Relaxed structures: TaFeCo4

One point defect at a time was put into TaFeCo4: Fe-on-Co antisite; Ta vacancy. The perfect cell has 24 atoms. Its lattice was held, and the atoms relaxed.

A neutral Fe-on-Co antisite in TaFeCo4 (F-43m), 24-atom cell, spin-polarized, relaxed in PBEsol:
{"group": "R3m", "cell": {"a": 9.225, "c": 11.298}, "sites": [["Co", "9b", 0.0831, 0.1661, 0.5409], ["Co", "9b", 0.1668, 0.3337, 0.7091], ["Co", "9b", 0.1679, 0.0839, 0.209], ["Co", "18c", 0.0009, 0.2502, 0.8747], ["Fe", "3a", 0, 0, 0.3759], ["Fe", "3a", 0, 0, 0.7506], ["Fe", "9b", 0.0012, 0.5006, 0.7495], ["Ta", "3a", 0, 0, 0.0006], ["Ta", "9b", 0.1679, 0.3358, 0.333]]}

A neutral Fe-on-Co antisite in TaFeCo4 (F-43m), 24-atom cell, spin-polarized, relaxed in r2SCAN (doubtful):
{"group": "R3m", "cell": {"a": 9.363, "c": 11.467}, "sites": [["Co", "9b", 0.0835, 0.1669, 0.542], ["Co", "9b", 0.1671, 0.3342, 0.7087], ["Co", "9b", 0.1676, 0.0838, 0.2087], ["Co", "18c", 0.0004, 0.2498, 0.8745], ["Fe", "3a", 0, 0, 0.3761], ["Fe", "3a", 0, 0, 0.7516], ["Fe", "9b", 0.0003, 0.5002, 0.7494], ["Ta", "3a", 0, 0, 0.0009], ["Ta", "9b", 0.168, 0.3359, 0.3327]]}

A neutral Ta vacancy in TaFeCo4 (F-43m), 24-atom cell, spin-polarized, relaxed in PBEsol:
{"group": "P-43m", "cell": {"a": 6.523}, "sites": [["Co", "4e", 0.3757, 0.3757, 0.6243], ["Co", "12i", 0.1234, 0.1234, 0.6281], ["Fe", "4e", 0.2456, 0.2456, 0.2456], ["Ta", "3c", 0, 0.5, 0.5]]}

A neutral Ta vacancy in TaFeCo4 (F-43m), 24-atom cell, spin-polarized, relaxed in r2SCAN:
{"group": "P-43m", "cell": {"a": 6.62}, "sites": [["Co", "4e", 0.3753, 0.3753, 0.6247], ["Co", "12i", 0.1227, 0.1227, 0.6289], ["Fe", "4e", 0.2421, 0.2421, 0.2421], ["Ta", "3c", 0, 0.5, 0.5]]}
